Computed properties of Mg2Au3Sb (P-3m1)

This crystal was derived from Mg2Ir3Sb (P-3m1) by replacing Ir by Au.

Structure relaxed by r2SCAN in our DFT code. Relaxed separately: the hybrid HSE06 (our DFT code).

Computing times, on virtual CPUs of a shared AMD EPYC server
Method | k-points | One run
r2SCAN (our DFT code) | 10×10×7 | 54 s on 1 CPU
r2SCAN (VASP) | 10×10×7 | not given
r2SCAN+SOC (our DFT code) | 10×10×7 | 68 s on 2 CPUs
HSE06 (our DFT code) | 8×8×6 | 41 s on 6 CPUs
HISS+SOC (our DFT code) | 8×8×6 | 1.9 min on 16 CPUs
One run is the wall time to compute the 6-atom cell from scratch, at fixed geometry with those k-points, plus any analysis of its bands, orbitals and charges, which differs between methods.

The plasma energy is the unscreened one, from the bands' slopes on the Fermi surface, which was sampled on a fine grid of its own, and not on the k-mesh. It is not the plasmon's energy, which is shifted by transitions between bands. Among metals that have been measured, Drude fits to optical data mostly come within 10% of such values for simple and noble metals. They are up to about 40% lower for transition metals and their compounds, and lower still for strongly correlated ones. The mean over directions is a root mean square. Spin-orbit coupling can matter with Au: in tests on metals with 5d elements, it lowered the plasma energy by 5% typically and 17% at most. The product ρλ of resistivity and mean free path follows from the Fermi surface alone, which was sampled on a fine grid of its own, and not on the k-mesh. It assumes one mean free path λ for all electrons, and gives neither ρ nor λ by itself. The smaller it is, the less resistivity a thin film's or wire's surfaces add. As a guide to real films it is rough: among metals that have been measured, fits to resistivity against thickness match it for some, and are larger for most, at times tenfold. The mean over directions is a harmonic one. Spin-orbit coupling can matter with Au: in tests on W and Pt, it raised ρλ by 10 to 25%. HSE06 tends to make a metal's bands too wide and its moments too large, so a GGA is often nearer to measurement.

Formation energy (eV/atom): r2SCAN gives −0.342, HSE06 gives −0.346
Volume per atom (Å³): r2SCAN gives 19.46, HSE06 gives 19.37
Drude plasma energy (mean over directions), in eV: r2SCAN gives 6.46
Resistivity times mean free path, ρλ (mean over directions), in 10⁻¹⁶ Ω m²: r2SCAN gives 12.8

It has no band gap in r2SCAN. It has none in HSE06 or HISS+SOC either.

At 0 K, PBEsol in our DFT code finds an imaginary vibration in a supercell of 108 atoms, which may only come from too few k-points.

The crystal is trigonal (P-3m1). Its primitive cell in POSCAR format:
Mg2Au3Sb
1.0
4.5806 0 0
-2.2903 3.967 0
0 0 6.4246
Mg Sb Au
2 1 3
Direct
0.3333 0.6667 0.159
0.6667 0.3333 0.841
0 0 0.5
0 0 0
0.3333 0.6667 0.723
0.6667 0.3333 0.277